Relaxed structures: Ga5B2N7

In Ga5B2N7, every Ga atom was replaced by Al, Sc or In. Each began in the structure of Ga5B2N7, and the atoms and the lattice relaxed within its symmetry.

Ga5B2N7 (R3m), unstable to distortion according to a learned potential, relaxed in PBEsol (Quantum ESPRESSO):
{"group": "R3m", "cell": {"a": 3.024, "c": 52.065}, "sites": [["B", "3a", 0, 0, 0.5742], ["B", "3a", 0, 0, 0.7154], ["Ga", "3a", 0, 0, 0.0018], ["Ga", "3a", 0, 0, 0.1429], ["Ga", "3a", 0, 0, 0.284], ["Ga", "3a", 0, 0, 0.4251], ["Ga", "3a", 0, 0, 0.8606], ["N", "3a", 0, 0, 0.039], ["N", "3a", 0, 0, 0.1796], ["N", "3a", 0, 0, 0.3207], ["N", "3a", 0, 0, 0.4618], ["N", "3a", 0, 0, 0.6031], ["N", "3a", 0, 0, 0.7442], ["N", "3a", 0, 0, 0.8978]]}

Al5B2N7 (R3m), unstable to distortion according to a learned potential, relaxed in PBEsol (Quantum ESPRESSO):
{"group": "R3m", "cell": {"a": 2.965, "c": 50.818}, "sites": [["Al", "3a", 0, 0, 0.1401], ["Al", "3a", 0, 0, 0.5745], ["Al", "3a", 0, 0, 0.7159], ["Al", "3a", 0, 0, 0.8573], ["Al", "3a", 0, 0, 0.9987], ["B", "3a", 0, 0, 0.2846], ["B", "3a", 0, 0, 0.426], ["N", "3a", 0, 0, 0.1029], ["N", "3a", 0, 0, 0.2548], ["N", "3a", 0, 0, 0.3961], ["N", "3a", 0, 0, 0.5378], ["N", "3a", 0, 0, 0.6791], ["N", "3a", 0, 0, 0.8205], ["N", "3a", 0, 0, 0.9616]]}

Sc5B2N7 (R3m), unstable to distortion according to a learned potential, relaxed in PBEsol (Quantum ESPRESSO):
{"group": "R3m", "cell": {"a": 3.223, "c": 55.587}, "sites": [["B", "3a", 0, 0, 0.284], ["B", "3a", 0, 0, 0.4245], ["N", "3a", 0, 0, 0.1008], ["N", "3a", 0, 0, 0.2574], ["N", "3a", 0, 0, 0.3979], ["N", "3a", 0, 0, 0.5391], ["N", "3a", 0, 0, 0.6795], ["N", "3a", 0, 0, 0.82], ["N", "3a", 0, 0, 0.9604], ["Sc", "3a", 0, 0, 0.1383], ["Sc", "3a", 0, 0, 0.5763], ["Sc", "3a", 0, 0, 0.7167], ["Sc", "3a", 0, 0, 0.8572], ["Sc", "3a", 0, 0, 0.9979]]}

In5B2N7 (R3m), unstable to distortion according to a learned potential, relaxed in PBEsol (Quantum ESPRESSO):
{"group": "R3m", "cell": {"a": 3.285, "c": 56.986}, "sites": [["B", "3a", 0, 0, 0.5756], ["B", "3a", 0, 0, 0.7159], ["In", "3a", 0, 0, 0.0029], ["In", "3a", 0, 0, 0.1431], ["In", "3a", 0, 0, 0.2834], ["In", "3a", 0, 0, 0.4237], ["In", "3a", 0, 0, 0.8626], ["N", "3a", 0, 0, 0.0402], ["N", "3a", 0, 0, 0.1798], ["N", "3a", 0, 0, 0.32], ["N", "3a", 0, 0, 0.4603], ["N", "3a", 0, 0, 0.6011], ["N", "3a", 0, 0, 0.7414], ["N", "3a", 0, 0, 0.9]]}

Al5B2N7 (R3m), held on the lattice of Ga5B2N7, relaxed in r2SCAN (VASP):
{"group": "R3m", "cell": {"a": 3.034, "c": 52.079}, "sites": [["Al", "3a", 0, 0, 0.1403], ["Al", "3a", 0, 0, 0.5746], ["Al", "3a", 0, 0, 0.716], ["Al", "3a", 0, 0, 0.8574], ["Al", "3a", 0, 0, 0.9989], ["B", "3a", 0, 0, 0.2842], ["B", "3a", 0, 0, 0.4257], ["N", "3a", 0, 0, 0.1032], ["N", "3a", 0, 0, 0.2545], ["N", "3a", 0, 0, 0.396], ["N", "3a", 0, 0, 0.5377], ["N", "3a", 0, 0, 0.6792], ["N", "3a", 0, 0, 0.8206], ["N", "3a", 0, 0, 0.9618]]}

Al5B2N7 (R3m), held on the lattice of Ga5B2N7, relaxed in PBEsol (Quantum ESPRESSO):
{"group": "R3m", "cell": {"a": 3.024, "c": 52.065}, "sites": [["Al", "3a", 0, 0, 0.1401], ["Al", "3a", 0, 0, 0.5746], ["Al", "3a", 0, 0, 0.716], ["Al", "3a", 0, 0, 0.8573], ["Al", "3a", 0, 0, 0.9988], ["B", "3a", 0, 0, 0.2844], ["B", "3a", 0, 0, 0.4257], ["N", "3a", 0, 0, 0.103], ["N", "3a", 0, 0, 0.2548], ["N", "3a", 0, 0, 0.3962], ["N", "3a", 0, 0, 0.5378], ["N", "3a", 0, 0, 0.6792], ["N", "3a", 0, 0, 0.8205], ["N", "3a", 0, 0, 0.9616]]}
